SnSi5C6 (Pm)

This crystal was built from SnSi5Ge6 (Pm; itself made from SiGe by substitution) by replacing Ge by C.

Method
Our DFT code relaxed the cell in PBEsol, with our DFT code's soft PAW datasets, plane waves to 420 eV, Gaussian smearing of 0.1 eV. That geometry also served for the hybrid HSE06 (our DFT code). A copy was also relaxed with the machine-learned potential PET-MAD-S 1.6.

Computing times, on virtual CPUs of a shared Intel Xeon (Granite Rapids) server
Method | k-points | One run
PBEsol (our DFT code) | 5×8×3 | 51 s on 1 CPU
LAK (VASP) | 5×8×3 | not given
HSE06 (our DFT code) | 3×5×2 | 93 s on 1 CPU
PET-MAD-S 1.6 | n/a | under 1 s on 1 CPU
One run is the wall time to compute the 12-atom cell from scratch, at fixed geometry with those k-points, plus any analysis of its bands, orbitals and charges, which differs between methods.

The formation energy's elemental references include diamond-cubic C.

Structure
data_SnSi5C6
_symmetry_space_group_name_H-M 'Pm'
_symmetry_Int_Tables_number 6
_cell_length_a 5.479
_cell_length_b 3.157
_cell_length_c 7.75
_cell_angle_alpha 90
_cell_angle_beta 90.03
_cell_angle_gamma 90
loop_
_atom_site_label
_atom_site_fract_x
_atom_site_fract_y
_atom_site_fract_z
Si1 0.9958 0 0.9884
Si2 0.5034 0.5 0.9989
Si3 0.6653 0 0.3371
Si4 0.8282 0.5 0.6659
Si5 0.3389 0 0.6756
C1 0.1655 0.5 0.0568
C2 0.6666 0 0.0862
C3 0.8067 0.5 0.4232
C4 0.9971 0 0.7429
C5 0.3619 0 0.4368
C6 0.5041 0.5 0.7563
Sn1 0.1665 0.5 0.3319

Si has 4 C at 1.83 to 1.96 Å; Sn has 4 C at 2.07 to 2.13 Å.

Stability
At 0 K, PBEsol finds no imaginary vibration at the zone centre.

Properties
Property | PBEsol | HSE06 | PET-MAD-S 1.6
Band gap (eV) | 0.82 | 1.69 | n/a
Formation energy (eV/atom) | −0.030 | n/a | −0.081
Volume per atom (Å³) | 11.17 | n/a | 11.25
Bulk modulus (GPa) | 203 | n/a | 197
Shear modulus (GPa) | 158 | n/a | 158

In PBEsol the gap is indirect; the valence edge is mainly C p; the conduction edge is mainly Si p and C s.